Relaxed structures: Rb4Al5In

Biaxial strain was applied to Rb4Al5In in the (001) plane. Positive strain is tensile. Indices refer to the conventional cell of the ordered crystal (Imm2). On the tetragonal axes of the simpler crystal in which Al and In aren't told apart, (001) is of the type {100}. The atoms and the rest of the lattice relaxed, so that the only stress is the imposed one.

Rb4Al5In (Imm2), relaxed in r2SCAN (VASP):
{"group": "Imm2", "cell": {"a": 6.411, "b": 15.88, "c": 6.532}, "sites": [["Al", "2a", 0, 0, 0.2792], ["Al", "4c", 0.207, 0.5, 0.5027], ["Al", "4d", 0, 0.1304, 0.0081], ["In", "2a", 0, 0, 0.6962], ["Rb", "4d", 0, 0.251, 0.504], ["Rb", "4d", 0, 0.3885, 0.9974]]}

Rb4Al5In (Imm2), -1% biaxial strain in the (001) plane, relaxed in r2SCAN (VASP):
{"group": "Imm2", "cell": {"a": 6.346, "b": 15.721, "c": 6.543}, "sites": [["Al", "2a", 0, 0, 0.7203], ["Al", "4c", 0.2066, 0.5, 0.4972], ["Al", "4d", 0, 0.1314, 0.9916], ["In", "2a", 0, 0, 0.3037], ["Rb", "4d", 0, 0.2509, 0.4961], ["Rb", "4d", 0, 0.388, 0.0031]]}

Rb4Al5In (Imm2), -1% biaxial strain in the (001) plane, relaxed in PBEsol (VASP):
{"group": "Imm2", "cell": {"a": 6.324, "b": 15.438, "c": 6.513}, "sites": [["Al", "2a", 0, 0, 0.2818], ["Al", "4c", 0.2058, 0.5, 0.5029], ["Al", "4d", 0, 0.134, 0.0081], ["In", "2a", 0, 0, 0.696], ["Rb", "4d", 0, 0.2513, 0.5032], ["Rb", "4d", 0, 0.388, 0.997]]}

Rb4Al5In (Imm2), +1% biaxial strain in the (001) plane, relaxed in r2SCAN (VASP):
{"group": "Imm2", "cell": {"a": 6.475, "b": 16.039, "c": 6.52}, "sites": [["Al", "2a", 0, 0, 0.7212], ["Al", "4c", 0.2075, 0.5, 0.4974], ["Al", "4d", 0, 0.1294, 0.9923], ["In", "2a", 0, 0, 0.304], ["Rb", "4d", 0, 0.251, 0.4958], ["Rb", "4d", 0, 0.389, 0.0019]]}

Rb4Al5In (Imm2), +1% biaxial strain in the (001) plane, relaxed in PBEsol (VASP):
{"group": "Imm2", "cell": {"a": 6.452, "b": 15.75, "c": 6.491}, "sites": [["Al", "2a", 0, 0, 0.7192], ["Al", "4c", 0.2065, 0.5, 0.4973], ["Al", "4d", 0, 0.132, 0.9921], ["In", "2a", 0, 0, 0.304], ["Rb", "4d", 0, 0.2511, 0.4966], ["Rb", "4d", 0, 0.3888, 0.0024]]}

Rb4Al5In (Imm2), +2% biaxial strain in the (001) plane, relaxed in r2SCAN (VASP):
{"group": "Imm2", "cell": {"a": 6.539, "b": 16.198, "c": 6.51}, "sites": [["Al", "2a", 0, 0, 0.2784], ["Al", "4c", 0.2082, 0.5, 0.5025], ["Al", "4d", 0, 0.1284, 0.0077], ["In", "2a", 0, 0, 0.6961], ["Rb", "4d", 0, 0.2508, 0.5042], ["Rb", "4d", 0, 0.3897, 0.9983]]}

Rb4Al5In (Imm2), +2% biaxial strain in the (001) plane, relaxed in PBEsol (VASP):
{"group": "Imm2", "cell": {"a": 6.516, "b": 15.906, "c": 6.48}, "sites": [["Al", "2a", 0, 0, 0.7197], ["Al", "4c", 0.2071, 0.5, 0.4974], ["Al", "4d", 0, 0.1309, 0.9924], ["In", "2a", 0, 0, 0.3041], ["Rb", "4d", 0, 0.2507, 0.4965], ["Rb", "4d", 0, 0.3893, 0.0018]]}

Rb4Al5In (Imm2), +2% biaxial strain in the (001) plane, other dimensions held, relaxed in r2SCAN (VASP):
{"group": "Imm2", "cell": {"a": 6.539, "b": 16.198, "c": 6.531}, "sites": [["Al", "2a", 0, 0, 0.2784], ["Al", "4c", 0.2083, 0.5, 0.5026], ["Al", "4d", 0, 0.1284, 0.008], ["In", "2a", 0, 0, 0.6962], ["Rb", "4d", 0, 0.2509, 0.5043], ["Rb", "4d", 0, 0.3896, 0.9978]]}

Rb4Al5In (Imm2), +2% biaxial strain in the (001) plane, other dimensions held, relaxed in PBEsol (VASP):
{"group": "Imm2", "cell": {"a": 6.516, "b": 15.906, "c": 6.502}, "sites": [["Al", "2a", 0, 0, 0.7197], ["Al", "4c", 0.2072, 0.5, 0.4974], ["Al", "4d", 0, 0.131, 0.992], ["In", "2a", 0, 0, 0.3039], ["Rb", "4d", 0, 0.2509, 0.4964], ["Rb", "4d", 0, 0.3893, 0.0024]]}
